Relaxed structures: Hf2CN

In Hf2CN, every Hf atom was replaced by Ti or Zr. Each began in the structure of Hf2CN, and the atoms and the lattice relaxed within its symmetry.

Hf2CN (R-3m), relaxed in PBE (GPAW):
{"group": "R-3m", "cell": {"a": 3.257, "c": 15.967}, "sites": [["C", "3a", 0, 0, 0], ["Hf", "6c", 0, 0, 0.2514], ["N", "3b", 0, 0, 0.5]]}

Ti2CN (R-3m), held on the lattice of Hf2CN, relaxed in PBE (GPAW):
{"group": "R-3m", "cell": {"a": 3.257, "c": 15.967}, "sites": [["C", "3a", 0, 0, 0], ["N", "3b", 0, 0, 0.5], ["Ti", "6c", 0, 0, 0.2519]]}
